Crystal record: Pd2In3Bi (Fmm2)

This crystal was built from Ag2In3Bi (Fmm2; itself made from AgIn2 by substitution) by replacing Ag by Pd.

PBEsol: plane-wave DFT, gave the structure
HSE06: hybrid DFT, relaxed for itself
PET-OMat-S: machine-learned potential, relaxed for itself
r2SCAN: meta-GGA DFT, relaxed for itself

Computing times, on virtual CPUs of a shared AMD EPYC server
Method | k-points | One run
PBEsol | 8×8×8 | 64 s on 1 CPU
r2SCAN | 8×8×8 | 47 s on 1 CPU
HSE06 | 7×7×7 | 77 s on 6 CPUs
PET-OMat-S | n/a | under 1 s on 1 CPU
One run is the wall time to compute the 6-atom cell from scratch, at fixed geometry with those k-points, plus any analysis of its bands, orbitals and charges, which differs between methods.

HSE06 tends to make a metal's bands too wide and its moments too large, so a GGA is often nearer to measurement. The density of states is a broadened average over interpolated bands, and can be 20% or more from the value at the Fermi level itself.

{"space_group": "Fmm2 (No. 42)", "abc_angstrom": [5.663, 9.356, 9.409], "angles": [90, 90, 90], "sites": [["Pd", "8b", 0.25, 0.25, 0.257], ["In", "8c", 0, 0.3378, 0.0027], ["In", "4a", 0, 0, 0.8278], ["Bi", "4a", 0, 0, 0.1528]]}

Formation energy (eV/atom): PBEsol gives −0.367, HSE06 gives −0.470, PET-OMat-S gives −0.342, r2SCAN gives −0.359
Volume per atom (Å³): PBEsol gives 20.77, HSE06 gives 21.27, PET-OMat-S gives 22.17, r2SCAN gives 21.30
Bulk modulus (GPa): PBEsol gives 93, HSE06 gives 84, PET-OMat-S gives 73, r2SCAN gives 86
Density of states at E_F (states/eV per atom): PBEsol gives 0.38, HSE06 gives 0.31, r2SCAN gives 0.36
Shear modulus (GPa): PBEsol gives 35, HSE06 gives 28, PET-OMat-S gives 25, r2SCAN gives 32
Debye temperature from elasticity (K): PBEsol gives 225, HSE06 gives 201, PET-OMat-S gives 193, r2SCAN gives 217

It has no band gap in PBEsol. It has none in HSE06 either.

At 0 K, PBEsol finds no imaginary vibration at the zone centre.